Relaxed structures: Mg5Pd6Sn

In Mg5Pd6Sn, one Pd atom in 12 (next to 7 Mg, 6 Pd and 1 Sn) was replaced by Li, Zn or Au. All runs used one cell of 24 atoms, in which the atoms and the lattice relaxed.

Li substituting for Pd (next to 7 Mg, 6 Pd and 1 Sn) in Mg5Pd6Sn (P2/m), 1 in 12, relaxed in r2SCAN:
24
Lattice="2.3339 0.0061 6.7396 -4.5289 6.3324 0.063 -4.532 -6.3346 0.052" pbc="T T T"
Pd -2.259 -1.582 0.043
Pd -2.261 1.569 0.043
Pd -6.803 -1.542 0.101
Pd -6.798 1.573 0.122
Li -4.505 -4.773 2.306
Mg -2.193 -3.132 2.314
Pd -4.508 -1.642 2.314
Mg -2.301 -0.027 2.294
Pd -4.507 1.591 2.312
Mg -2.289 3.191 2.299
Pd -4.505 4.795 2.305
Mg -6.711 -0.027 2.36
Pd -2.223 -4.738 4.508
Pd -2.217 -1.569 4.545
Mg 0.043 -0.022 4.546
Pd -2.217 1.594 4.515
Pd -2.226 4.739 4.523
Mg -4.482 -3.131 4.595
Mg -4.484 0.008 4.562
Mg -4.488 3.172 4.552
Sn -2.201 -3.164 6.782
Mg -6.731 -0.01 6.794
Mg -2.194 0.007 6.791
Sn -2.193 3.166 6.788

Li substituting for Pd (next to 7 Mg, 6 Pd and 1 Sn) in Mg5Pd6Sn (P2/m), 1 in 12, relaxed in PBEsol:
24
Lattice="2.3144 0.0046 6.709 -4.5088 6.3044 0.0674 -4.5115 -6.3062 0.0592" pbc="T T T"
Pd -2.249 -1.579 0.046
Pd -2.253 1.568 0.041
Pd -6.771 -1.542 0.11
Pd -6.765 1.57 0.127
Li -4.488 -4.75 2.3
Mg -2.191 -3.122 2.311
Pd -4.491 -1.628 2.307
Mg -2.288 -0.025 2.286
Pd -4.49 1.584 2.305
Mg -2.276 3.174 2.296
Pd -4.487 4.766 2.298
Mg -6.69 -0.025 2.359
Pd -2.215 -4.719 4.504
Pd -2.215 -1.563 4.53
Mg -4.471 0.006 4.549
Mg 0.037 -0.021 4.525
Pd -2.218 1.585 4.507
Mg -4.474 3.157 4.536
Pd -2.222 4.718 4.511
Mg -4.469 -3.121 4.575
Sn -2.2 -3.148 6.756
Mg -6.709 -0.01 6.781
Mg -2.193 0.005 6.767
Sn -2.192 3.152 6.763

Zn substituting for Pd (next to 7 Mg, 6 Pd and 1 Sn) in Mg5Pd6Sn (P2/m), 1 in 12, relaxed in r2SCAN:
24
Lattice="2.3262 -0.0003 6.7129 -4.5087 6.3831 0.0548 -4.511 -6.3847 0.056" pbc="T T T"
Pd -2.258 -1.612 0.039
Pd -2.258 1.586 0.034
Pd -6.763 -1.564 0.092
Pd -6.758 1.592 0.108
Mg -2.203 -3.168 2.305
Pd -4.491 -1.629 2.294
Mg -6.693 -0.021 2.345
Mg -2.284 -0.028 2.276
Pd -4.485 1.613 2.29
Mg -2.262 3.22 2.29
Pd -4.487 4.843 2.287
Zn -4.499 -4.86 2.385
Pd -2.226 -4.777 4.491
Pd -2.208 -1.589 4.518
Mg -4.462 0.012 4.537
Mg 0.052 -0.042 4.542
Pd -2.181 1.603 4.472
Mg -4.462 3.189 4.515
Pd -2.2 4.776 4.517
Mg -4.458 -3.155 4.56
Sn -2.189 -3.203 6.754
Mg -6.694 -0.004 6.783
Mg -2.183 0.003 6.754
Sn -2.179 3.193 6.753

Zn substituting for Pd (next to 7 Mg, 6 Pd and 1 Sn) in Mg5Pd6Sn (P2/m), 1 in 12, relaxed in PBEsol:
24
Lattice="2.3115 -0.0013 6.6828 -4.4874 6.3597 0.0562 -4.4894 -6.3611 0.0591" pbc="T T T"
Pd -2.247 -1.612 0.044
Pd -2.25 1.587 0.029
Pd -6.731 -1.563 0.096
Pd -6.724 1.592 0.11
Mg -2.196 -3.159 2.301
Pd -4.472 -1.618 2.281
Mg -6.664 -0.021 2.338
Mg -2.274 -0.027 2.266
Pd -4.466 1.606 2.279
Mg -2.251 3.206 2.282
Pd -4.467 4.82 2.277
Zn -4.479 -4.846 2.378
Pd -2.213 -4.762 4.483
Mg -4.439 -3.144 4.538
Pd -2.2 -1.582 4.501
Mg -4.443 0.012 4.52
Mg 0.05 -0.045 4.524
Pd -2.176 1.596 4.459
Mg -4.443 3.178 4.495
Pd -2.192 4.758 4.499
Sn -2.183 -3.19 6.726
Mg -2.177 0.003 6.725
Sn -2.172 3.181 6.724
Mg -6.666 -0.005 6.759

Au substituting for Pd (next to 7 Mg, 6 Pd and 1 Sn) in Mg5Pd6Sn (P2/m), 1 in 12, relaxed in r2SCAN:
24
Lattice="2.3814 -0.005 6.7857 -4.5454 6.2924 0.0263 -4.5447 -6.2919 0.036" pbc="T T T"
Pd -2.274 -1.577 0.027
Pd -6.818 -1.558 0.059
Mg -2.217 -3.139 2.312
Pd -4.511 -1.584 2.287
Mg -6.749 -0.018 2.326
Mg -2.273 -0.013 2.28
Pd -4.512 1.578 2.294
Mg -2.257 3.157 2.302
Pd -4.513 4.727 2.29
Au -4.509 -4.766 2.367
Pd -2.2 -1.561 4.527
Pd -2.207 1.575 4.54
Mg -4.471 3.145 4.531
Pd -2.193 4.707 4.545
Pd -2.185 -4.722 4.558
Mg -4.469 -3.123 4.568
Mg -4.472 -0.001 4.555
Mg 0.079 -0.03 4.565
Sn -2.167 -3.131 6.782
Mg -6.708 -0.009 6.828
Mg -2.166 -0.001 6.81
Pd -4.43 1.568 6.829
Pd 0.099 1.568 6.784
Sn -2.163 3.144 6.812

Au substituting for Pd (next to 7 Mg, 6 Pd and 1 Sn) in Mg5Pd6Sn (P2/m), 1 in 12, relaxed in PBEsol:
24
Lattice="2.3786 -0.0048 6.7644 -4.5305 6.2539 0.023 -4.5305 -6.2539 0.0326" pbc="T T T"
Pd -2.266 -1.573 0.025
Pd -6.796 -1.552 0.054
Au -4.495 -4.735 2.348
Mg -2.209 -3.12 2.305
Pd -4.496 -1.579 2.273
Mg -6.726 -0.018 2.314
Mg -2.266 -0.013 2.271
Pd -4.497 1.568 2.279
Mg -2.251 3.138 2.296
Pd -4.499 4.701 2.276
Pd -2.176 -4.693 4.542
Mg -4.451 -3.104 4.547
Pd -2.188 -1.552 4.514
Mg -4.453 -0.001 4.537
Pd -2.193 1.564 4.526
Mg -4.452 3.126 4.51
Pd -2.181 4.678 4.532
Mg 0.083 -0.029 4.551
Sn -2.155 -3.112 6.758
Mg -6.683 -0.01 6.799
Mg -2.154 -0.001 6.786
Pd -4.412 1.562 6.804
Pd 0.105 1.563 6.764
Sn -2.151 3.125 6.788
